Relaxed structures: Sc2In2GaN5

In Sc2In2GaN5, every Sc atom was replaced by Al, Y or Lu. Each began in the structure of Sc2In2GaN5, and the atoms and the lattice relaxed within its symmetry.

Al2In2GaN5 (R-3m), relaxed in PBEsol:
{"group": "R-3m", "cell": {"a": 3.057, "c": 37.843}, "sites": [["Al", "6c", 0, 0, 0.3958], ["Ga", "3a", 0, 0, 0], ["In", "6c", 0, 0, 0.2036], ["N", "3b", 0, 0, 0.5], ["N", "6c", 0, 0, 0.0915], ["N", "6c", 0, 0, 0.3009]]}

Y2In2GaN5 (R-3m), relaxed in r2SCAN:
{"group": "R-3m", "cell": {"a": 3.342, "c": 39.543}, "sites": [["Ga", "3a", 0, 0, 0], ["In", "6c", 0, 0, 0.2005], ["N", "3b", 0, 0, 0.5], ["N", "6c", 0, 0, 0.099], ["N", "6c", 0, 0, 0.3041], ["Y", "6c", 0, 0, 0.3974]]}

Y2In2GaN5 (R-3m), relaxed in PBEsol:
{"group": "R-3m", "cell": {"a": 3.334, "c": 39.256}, "sites": [["Ga", "3a", 0, 0, 0], ["In", "6c", 0, 0, 0.2007], ["N", "3b", 0, 0, 0.5], ["N", "6c", 0, 0, 0.0986], ["N", "6c", 0, 0, 0.304], ["Y", "6c", 0, 0, 0.3973]]}

Lu2In2GaN5 (R-3m), relaxed in PBEsol:
{"group": "R-3m", "cell": {"a": 3.283, "c": 39.034}, "sites": [["Ga", "3a", 0, 0, 0], ["In", "6c", 0, 0, 0.2012], ["Lu", "6c", 0, 0, 0.397], ["N", "3b", 0, 0, 0.5], ["N", "6c", 0, 0, 0.0975], ["N", "6c", 0, 0, 0.3036]]}

Y2In2GaN5 (R-3m), held on the lattice of Sc2In2GaN5, relaxed in r2SCAN:
{"group": "R-3m", "cell": {"a": 3.208, "c": 38.599}, "sites": [["Ga", "3a", 0, 0, 0], ["In", "6c", 0, 0, 0.2004], ["N", "3b", 0, 0, 0.5], ["N", "6c", 0, 0, 0.0992], ["N", "6c", 0, 0, 0.3047], ["Y", "6c", 0, 0, 0.3973]]}

Y2In2GaN5 (R-3m), held on the lattice of Sc2In2GaN5, relaxed in PBEsol:
{"group": "R-3m", "cell": {"a": 3.2, "c": 38.396}, "sites": [["Ga", "3a", 0, 0, 0], ["In", "6c", 0, 0, 0.2007], ["N", "3b", 0, 0, 0.5], ["N", "6c", 0, 0, 0.0989], ["N", "6c", 0, 0, 0.3046], ["Y", "6c", 0, 0, 0.3972]]}
